Orthorhombic In6P4SbAs from first principles

This crystal was modelled from In3P2As (I-4m2; itself made from InP by substitution) by replacing 50% of the As by Sb in an ordered pattern.

How was it computed?
r2SCAN: meta-GGA DFT (our DFT code), gave the structure
HSE06: hybrid DFT (our DFT code), at the r2SCAN geometry
PBEsol: plane-wave DFT (our DFT code), relaxed for itself

Computing times, on virtual CPUs of a shared Intel Xeon (Granite Rapids) server
Method | k-points | One run
r2SCAN (our DFT code) | 4×4×4 | 2.6 min on 2 CPUs
r2SCAN (VASP) | 4×4×4 | not given
PBEsol (our DFT code) | 4×4×4 | 3.2 min on 1 CPU
r2SCAN+D4 (VASP) | 4×4×4 | not given
HSE06 (our DFT code) | 2×2×2 | 89 s on 4 CPUs
One run is the wall time to compute the 12-atom cell from scratch, at fixed geometry with those k-points, plus any analysis of its bands, orbitals and charges, which differs between methods.

The formation energy's elemental references include orthorhombic P.

Where are the atoms?
Orthorhombic, C222 (No. 21), with a = 6.049 Å, b = 18.131 Å, c = 6.048 Å
P 4h (0, 0.3305, 1/2), 4g (0, 0.1715, 0)
Sb 2d (0, 0, 1/2)
As 2b (0, 1/2, 0)
In 8l (0.258, 0.0908, 0.239), 4k (1/4, 1/4, 0.745)

What does the calculation predict?
Property | Method and value
Band gap (eV) | r2SCAN gives 0.47, HSE06 gives 0.78, PBEsol gives 0.04
Formation energy (eV/atom) | r2SCAN gives −0.330, PBEsol gives −0.160
Volume per atom (Å³) | r2SCAN gives 27.64, PBEsol gives 27.24
Bulk modulus (GPa) | r2SCAN gives 61, PBEsol gives 59

In r2SCAN the gap is direct in this ordered cell; the valence edge is mainly P p, Sb p and As p; the conduction edge is mainly In s and P s.

What is known of its stability?
At 0 K, PBEsol finds no imaginary vibration at the zone centre.